Relaxed structures: HAlO2

Sheets with different numbers of (010) layers were taken from layered HAlO2, stacked as in the bulk. Each sheet stands free in vacuum, and its atoms and in-plane lattice relaxed.

A sheet of HAlO2 (Cmc21), 1 layer, relaxed in PBE+D3(BJ) (Quantum ESPRESSO):
8
Lattice="2.8907 0 0 0 3.6578 0 0 0 18.5321" pbc="T T F"
H 0 3.508 6.619
O 0 2.718 7.175
Al 1.445 2.716 8.415
O 1.445 0.893 8.768
O 0 2.722 9.764
Al 0 0.887 10.117
O 1.445 0.889 11.357
H 1.445 1.679 11.913

A sheet of HAlO2 (Cmc21), 2 layers, relaxed in PBE+D3(BJ) (Quantum ESPRESSO):
16
Lattice="2.8819 0 0 0 3.6886 0 0 0 24.4888" pbc="T T F"
H 0 3.543 6.604
O 0 2.755 7.163
Al 1.441 2.752 8.406
O 1.441 0.914 8.752
O 0 2.756 9.745
Al 0 0.91 10.088
O 1.441 0.894 11.325
H 1.441 1.622 12.015
H 1.441 3.466 12.473
O 1.441 2.738 13.164
Al 0 2.754 14.401
O 0 0.912 14.744
O 1.441 2.758 15.737
Al 1.441 0.908 16.083
O 0 0.911 17.326
H 0 1.699 17.884

A sheet of HAlO2 (Cmc21), 3 layers, relaxed in PBE+D3(BJ) (Quantum ESPRESSO):
24
Lattice="2.8788 0 0 0 3.6985 0 0 0 30.4456" pbc="T T F"
H 0 3.554 6.598
O 0 2.767 7.157
Al 1.439 2.764 8.401
O 1.439 0.921 8.745
O 0 2.768 9.738
Al 0 0.917 10.079
O 1.439 0.901 11.316
H 1.439 1.63 12.006
H 1.439 3.479 12.459
O 1.439 2.75 13.149
Al 0 2.766 14.387
O 0 0.918 14.727
O 1.439 2.768 15.719
Al 1.439 0.916 16.059
O 0 0.901 17.297
H 0 1.63 17.987
H 0 3.48 18.44
O 0 2.75 19.129
Al 1.439 2.766 20.367
O 1.439 0.919 20.708
O 0 2.77 21.701
Al 0 0.914 22.044
O 1.439 0.918 23.288
H 1.439 1.704 23.848
